K2H4PN (Pm)

This crystal was modelled from KH2N (P21/m) by replacing 50% of the N by P in an ordered pattern.

Method
We optimised the atoms and lattice with plane-wave PBE in VASP, keeping the symmetry. We then ran G0W0@PBE (VASP) on the result. For comparison we relaxed it with the machine-learned potential MACE-MPA-0+D3(BJ).

Computing times, on virtual CPUs of a shared server
Method | k-points | One run
PBE (VASP) | 6×7×4 | not given
r2SCAN (GPAW) | 6×7×4 | 4.4 min on 8 CPUs
HSE06 (VASP) | 3×4×2 | not given
G0W0@PBE (VASP) | 3×3×2 | not given
MACE-MPA-0+D3(BJ) | n/a | under 1 s on 1 CPU
One run is the wall time to compute the 8-atom cell from scratch, at fixed geometry with those k-points, plus any analysis of its bands, orbitals and charges, which differs between methods.

An atom moved by 0.9 Å as the cell relaxed, so its bonds may not be those that it was built with. The cell's proportions changed by 28% as it relaxed. The G0W0@PBE gap is rough, as its k-mesh is coarse. The formation energy's elemental references include orthorhombic P.

Structure
data_K2H4PN
_symmetry_space_group_name_H-M 'Pm'
_symmetry_Int_Tables_number 6
_cell_length_a 5.723
_cell_length_b 4.336
_cell_length_c 6.133
_cell_angle_alpha 90
_cell_angle_beta 96.39
_cell_angle_gamma 90
loop_
_atom_site_label
_atom_site_fract_x
_atom_site_fract_y
_atom_site_fract_z
H1 0.6348 0.2386 0.1182
H2 0.3298 0.3181 0.8097
P1 0.7136 0 0.2706
N1 0.2128 0.5 0.7902
K1 0.2218 0.5 0.3026
K2 0.9225 0 0.7808

Stability
At 0 K, PBE finds it unstable, with imaginary vibration at the zone centre (down to 57i cm⁻¹).

Properties
Property | PBE | G0W0@PBE | MACE-MPA-0+D3(BJ)
Band gap (eV) | 2.07 | 4.10 | n/a
Formation energy (eV/atom) | −0.310 | n/a | −0.416
Volume per atom (Å³) | 18.91 | n/a | 16.48
Harmonic-mean electron mass (m_e) | 0.437 | n/a | n/a

In PBE the gap is indirect; the valence edge is mainly N p.